Computed properties of Co2Ru4Ge2Si (Amm2)

Co2Ru4Ge2Si was modelled from Ni6Ge2Si (P-62m) by replacing Ni by Ru, then replacing 33.3% of the Ru by Co in an ordered pattern.

How was it computed?
Structure relaxed by r2SCAN in a DFT program. Relaxed separately: the hybrid HISS and PBEsol.

Computing times, on virtual CPUs of a shared AMD EPYC server
Method | k-points | One run
r2SCAN | 5×5×11 | 3.9 min on 1 CPU
PBEsol | 5×5×11 | 1.8 min on 1 CPU
r2SCAN+rVV10 | 5×5×11 | 2.5 min on 1 CPU
HSE06 | 5×5×10 | 2.8 min on 8 CPUs
HISS | 5×5×10 | 3.4 min on 8 CPUs
PBEsol+DMFT (w2dynamics) | 12×6×6 | not given
One run is the wall time to compute the 9-atom cell from scratch, at fixed geometry with those k-points, plus any analysis of its bands, orbitals and charges, which differs between methods. DMFT's k-points and times are for primitive cells, which can have fewer atoms, and one run covers its bands and all the iterations of its loop.

r2SCAN tends to overstate a metal's moments. HISS tends to make a metal's bands too wide and its moments too large, so a GGA is often nearer to measurement. HISS is a doubly range-separated hybrid on PBE, with exact exchange only at middle range. The density of states is a broadened average over interpolated bands, and can be 20% or more from the value at the Fermi level itself. Bulk Co2Ru4Ge2Si was computed with parallel spins. At its relaxed geometry under PBEsol, one antiparallel start ends within 15 meV per magnetic atom, so the true order is left open. That test may not hold for r2SCAN, which finds much larger moments.

Where are the atoms?
{"space_group": "Amm2 (No. 38)", "abc_angstrom": [2.889, 11.968, 6.878], "angles": [90, 90, 90], "sites": [["Si", "2b", 0.5, 0, 0.9786], ["Ru", "4d", 0, 0.3488, 0.3755], ["Ru", "2a", 0, 0, 0.254], ["Co", "4e", 0.5, 0.191, 0.1892], ["Ru", "2b", 0.5, 0, 0.6211], ["Ge", "4d", 0, 0.3404, 0.0085]]}

What is known of its stability?
At 0 K, the machine-learned potential PET-OMat-S finds it unstable against strain.

What does the calculation predict?
Formation energy (eV/atom): r2SCAN gives −0.124, PBEsol gives −0.145
Spin moment per atom (μB): r2SCAN gives 0.64, HISS gives 0.76, PBEsol gives 0.47
Volume per atom (Å³): r2SCAN gives 13.21, HISS gives 13.28, PBEsol gives 12.83
Density of states within 0.4 eV of E_F (states/eV per atom): r2SCAN gives 0.74, HISS gives 0.34, PBEsol gives 1.09

It has no band gap in r2SCAN, and the states at the Fermi level are mainly Ru d and Co d. It has none in HISS either. Dynamical mean-field theory (PBEsol+DMFT in w2dynamics; U = 7.3 eV and J = 0.88 eV on Co d; U = 4.7 eV and J = 0.62 eV on Ru d) describes the paramagnet at 600 K. Such results depend on U and J. The paramagnet is a metal whose quasiparticles are damped, so its mass enhancement is rough. It has a mass enhancement of 2.2 and unscreened d moments of up to 1.1 μB.